Relaxed structures: TiNi3GeSi3

In TiNi3GeSi3, every Ti atom was replaced by Zr, Ta or W. Each began in the structure of TiNi3GeSi3, and the atoms and the lattice relaxed within its symmetry.

TiNi3GeSi3 (Pm), relaxed in PBEsol (VASP):
{"group": "Pm", "cell": {"a": 5.628, "b": 2.915, "c": 6.331, "beta": 91.24}, "sites": [["Ge", "1b", 0.3466, 0.5, 0.0514], ["Ni", "1a", 0.495, 0, 0.3321], ["Ni", "1b", 0.0056, 0.5, 0.8111], ["Ni", "1b", 0.4835, 0.5, 0.6838], ["Si", "1a", 0.1721, 0, 0.5662], ["Si", "1a", 0.6965, 0, 0.8973], ["Si", "1b", 0.8032, 0.5, 0.4656], ["Ti", "1a", 0.9977, 0, 0.1925]]}

TiNi3GeSi3 (Pm), relaxed in r2SCAN (VASP):
{"group": "Pm", "cell": {"a": 5.592, "b": 2.957, "c": 6.373, "beta": 91.69}, "sites": [["Ge", "1b", 0.3501, 0.5, 0.0515], ["Ni", "1a", 0.4907, 0, 0.3337], ["Ni", "1b", 0.006, 0.5, 0.8087], ["Ni", "1b", 0.4854, 0.5, 0.6851], ["Si", "1a", 0.1702, 0, 0.5684], ["Si", "1a", 0.6978, 0, 0.894], ["Si", "1b", 0.8025, 0.5, 0.4643], ["Ti", "1a", 0.9972, 0, 0.1942]]}

ZrNi3GeSi3 (Pm), relaxed in r2SCAN (VASP):
{"group": "Pm", "cell": {"a": 5.016, "b": 3.524, "c": 6.542, "beta": 104.03}, "sites": [["Ge", "1b", 0.3531, 0.5, 0.1211], ["Ni", "1a", 0.4682, 0, 0.3711], ["Ni", "1b", 0.0252, 0.5, 0.7877], ["Ni", "1b", 0.5228, 0.5, 0.8153], ["Si", "1a", 0.2083, 0, 0.6175], ["Si", "1a", 0.7309, 0, 0.706], ["Si", "1b", 0.7954, 0.5, 0.4373], ["Zr", "1a", 0.8962, 0, 0.144]]}

TaNi3GeSi3 (Pm), relaxed in r2SCAN (VASP):
{"group": "Pm", "cell": {"a": 5.651, "b": 2.928, "c": 6.453, "beta": 91.52}, "sites": [["Ge", "1b", 0.3522, 0.5, 0.0535], ["Ni", "1a", 0.4923, 0, 0.3362], ["Ni", "1b", 0.0064, 0.5, 0.8035], ["Ni", "1b", 0.4849, 0.5, 0.6895], ["Si", "1a", 0.1751, 0, 0.568], ["Si", "1a", 0.6986, 0, 0.8915], ["Si", "1b", 0.7968, 0.5, 0.4683], ["Ta", "1a", 0.9938, 0, 0.1896]]}

WNi3GeSi3 (Pm), relaxed in r2SCAN (VASP):
{"group": "Pm", "cell": {"a": 5.619, "b": 2.953, "c": 6.261, "beta": 90.99}, "sites": [["Ge", "1b", 0.3341, 0.5, 0.0519], ["Ni", "1a", 0.5025, 0, 0.3263], ["Ni", "1b", 0.4927, 0.5, 0.6905], ["Ni", "1b", 0.996, 0.5, 0.8026], ["Si", "1a", 0.1814, 0, 0.5686], ["Si", "1a", 0.6915, 0, 0.9111], ["Si", "1b", 0.8031, 0.5, 0.4594], ["W", "1a", 0.9987, 0, 0.1895]]}

ZrNi3GeSi3 (Pm), held on the lattice of TiNi3GeSi3, relaxed in PBEsol (VASP):
{"group": "Pm", "cell": {"a": 5.628, "b": 2.915, "c": 6.331, "beta": 91.24}, "sites": [["Ge", "1b", 0.3843, 0.5, 0.0613], ["Ni", "1a", 0.4875, 0, 0.3494], ["Ni", "1b", 0.0257, 0.5, 0.8141], ["Ni", "1b", 0.4601, 0.5, 0.6843], ["Si", "1a", 0.1622, 0, 0.5676], ["Si", "1a", 0.7051, 0, 0.8516], ["Si", "1b", 0.7915, 0.5, 0.4867], ["Zr", "1a", 0.9837, 0, 0.1849]]}

ZrNi3GeSi3 (Pm), held on the lattice of TiNi3GeSi3, relaxed in r2SCAN (VASP):
{"group": "Pm", "cell": {"a": 5.591, "b": 2.958, "c": 6.373, "beta": 91.71}, "sites": [["Ge", "1b", 0.3901, 0.5, 0.0627], ["Ni", "1a", 0.4826, 0, 0.3515], ["Ni", "1b", 0.0277, 0.5, 0.8136], ["Ni", "1b", 0.4613, 0.5, 0.6843], ["Si", "1a", 0.1598, 0, 0.5704], ["Si", "1a", 0.7076, 0, 0.8453], ["Si", "1b", 0.7913, 0.5, 0.4867], ["Zr", "1a", 0.9796, 0, 0.1855]]}
